Relaxed structures: PtIn2

Biaxial strain was applied to PtIn2 in the (001) plane. Positive strain is tensile. The atoms and the rest of the lattice relaxed, so that the only stress is the imposed one.

PtIn2 (Fm-3m), -2% biaxial strain in the (001) plane, relaxed in PBEsol (VASP):
{"group": "I4/mmm", "cell": {"a": 4.417, "c": 6.539}, "sites": [["In", "4d", 0, 0.5, 0.25], ["Pt", "2a", 0, 0, 0]]}

PtIn2 (Fm-3m), -2% biaxial strain in the (001) plane, relaxed in PBE (GPAW):
{"group": "I4/mmm", "cell": {"a": 4.48, "c": 6.631}, "sites": [["In", "4d", 0, 0.5, 0.25], ["Pt", "2a", 0, 0, 0]]}

PtIn2 (Fm-3m), -2% biaxial strain in the (001) plane, relaxed in r2SCAN (VASP):
{"group": "I4/mmm", "cell": {"a": 4.443, "c": 6.577}, "sites": [["In", "4d", 0, 0.5, 0.25], ["Pt", "2a", 0, 0, 0]]}

PtIn2 (Fm-3m), -1% biaxial strain in the (001) plane, relaxed in PBEsol (VASP):
{"group": "I4/mmm", "cell": {"a": 4.462, "c": 6.454}, "sites": [["In", "4d", 0, 0.5, 0.25], ["Pt", "2a", 0, 0, 0]]}

PtIn2 (Fm-3m), -1% biaxial strain in the (001) plane, relaxed in PBE (GPAW):
{"group": "I4/mmm", "cell": {"a": 4.526, "c": 6.546}, "sites": [["In", "4d", 0, 0.5, 0.25], ["Pt", "2a", 0, 0, 0]]}

PtIn2 (Fm-3m), -1% biaxial strain in the (001) plane, relaxed in r2SCAN (VASP):
{"group": "I4/mmm", "cell": {"a": 4.488, "c": 6.493}, "sites": [["In", "4d", 0, 0.5, 0.25], ["Pt", "2a", 0, 0, 0]]}

PtIn2 (Fm-3m), +1% biaxial strain in the (001) plane, relaxed in PBEsol (VASP):
{"group": "I4/mmm", "cell": {"a": 4.552, "c": 6.299}, "sites": [["In", "4d", 0, 0.5, 0.25], ["Pt", "2a", 0, 0, 0]]}

PtIn2 (Fm-3m), +1% biaxial strain in the (001) plane, relaxed in PBE (GPAW):
{"group": "I4/mmm", "cell": {"a": 4.618, "c": 6.392}, "sites": [["In", "4d", 0, 0.5, 0.25], ["Pt", "2a", 0, 0, 0]]}

PtIn2 (Fm-3m), +1% biaxial strain in the (001) plane, relaxed in r2SCAN (VASP):
{"group": "I4/mmm", "cell": {"a": 4.579, "c": 6.336}, "sites": [["In", "4d", 0, 0.5, 0.25], ["Pt", "2a", 0, 0, 0]]}

PtIn2 (Fm-3m), +2% biaxial strain in the (001) plane, relaxed in PBEsol (VASP):
{"group": "I4/mmm", "cell": {"a": 4.597, "c": 6.229}, "sites": [["In", "4d", 0, 0.5, 0.25], ["Pt", "2a", 0, 0, 0]]}

PtIn2 (Fm-3m), +2% biaxial strain in the (001) plane, relaxed in PBE (GPAW):
{"group": "I4/mmm", "cell": {"a": 4.663, "c": 6.325}, "sites": [["In", "4d", 0, 0.5, 0.25], ["Pt", "2a", 0, 0, 0]]}

PtIn2 (Fm-3m), +2% biaxial strain in the (001) plane, relaxed in r2SCAN (VASP):
{"group": "I4/mmm", "cell": {"a": 4.624, "c": 6.267}, "sites": [["In", "4d", 0, 0.5, 0.25], ["Pt", "2a", 0, 0, 0]]}

PtIn2 (Fm-3m), +2% biaxial strain in the (001) plane, other dimensions held, relaxed in PBEsol (VASP):
{"group": "I4/mmm", "cell": {"a": 4.597, "c": 6.373}, "sites": [["In", "4d", 0, 0.5, 0.25], ["Pt", "2a", 0, 0, 0]]}

PtIn2 (Fm-3m), +2% biaxial strain in the (001) plane, other dimensions held, relaxed in PBE (GPAW):
{"group": "I4/mmm", "cell": {"a": 4.663, "c": 6.466}, "sites": [["In", "4d", 0, 0.5, 0.25], ["Pt", "2a", 0, 0, 0]]}

PtIn2 (Fm-3m), +2% biaxial strain in the (001) plane, other dimensions held, relaxed in r2SCAN (VASP):
{"group": "I4/mmm", "cell": {"a": 4.624, "c": 6.411}, "sites": [["In", "4d", 0, 0.5, 0.25], ["Pt", "2a", 0, 0, 0]]}
